Computed properties of LaLu2TiO6 (P3m1)

LaLu2TiO6 was built from LaY2ScO6 (P3m1; itself made from La2O3 by substitution) by replacing Y by Lu, then replacing Sc by Ti.

VASP relaxed the cell in PBE, with PBE PAW potentials (O, Ti_sv, La, Lu_3), a 520 eV cutoff, Gaussian smearing of 0.1 eV. A copy was also relaxed with the machine-learned potential MACE-MPA-0.

Computing times, on virtual CPUs of a shared server
Method | k-points | One run
PBE (VASP) | 11×11×3 | 4 min on 4 CPUs
MACE-MPA-0 | n/a | under 1 s on 1 CPU
One run is the wall time to compute the 10-atom cell from scratch, at fixed geometry with those k-points, plus any analysis of its bands, orbitals and charges, which differs between methods.

A machine-learned potential finds that this structure, once disturbed, distorts and gains at least 115 meV per atom. The density of states is a broadened average over interpolated bands, and can be 20% or more from the value at the Fermi level itself. PBE often misses the gap of magnetic compounds like this one. PBE (VASP): With the Lu_3 pseudopotential, Lu's bonds to O and F come out up to about 1% shorter than in all-electron runs with the same functional, and volumes up to 4% smaller. The spins were started parallel, and another order may lie lower.

The crystal is trigonal (P3m1). Its primitive cell in fractional coordinates:
a, b, c = 3.627, 3.627, 11.405 Å; α, β, γ = 90°, 90°, 120°
O 0 0 0.1849
O 0.6667 0.3333 0.3353
O 0.3333 0.6667 0.0049
O 0 0 0.6431
O 0.6667 0.3333 0.7954
O 0.3333 0.6667 0.4999
Ti 0.6667 0.3333 0.6176
Lu 0 0 0.3958
Lu 0.6667 0.3333 0.1463
La 0 0 0.877

Method | Formation energy (eV/atom) | Spin moment per atom (μB) | Volume per atom (Å³) | Density of states at E_F (states/eV per atom)
PBE | −3.241 | 0.10 | 12.99 | 0.20
MACE-MPA-0 | −3.407 | n/a | 12.96 | n/a

It has no band gap in PBE, and the states at the Fermi level are mainly Ti d.

At 0 K, MACE-MPA-0 finds it unstable, with imaginary vibration at the zone centre (down to 50i cm⁻¹).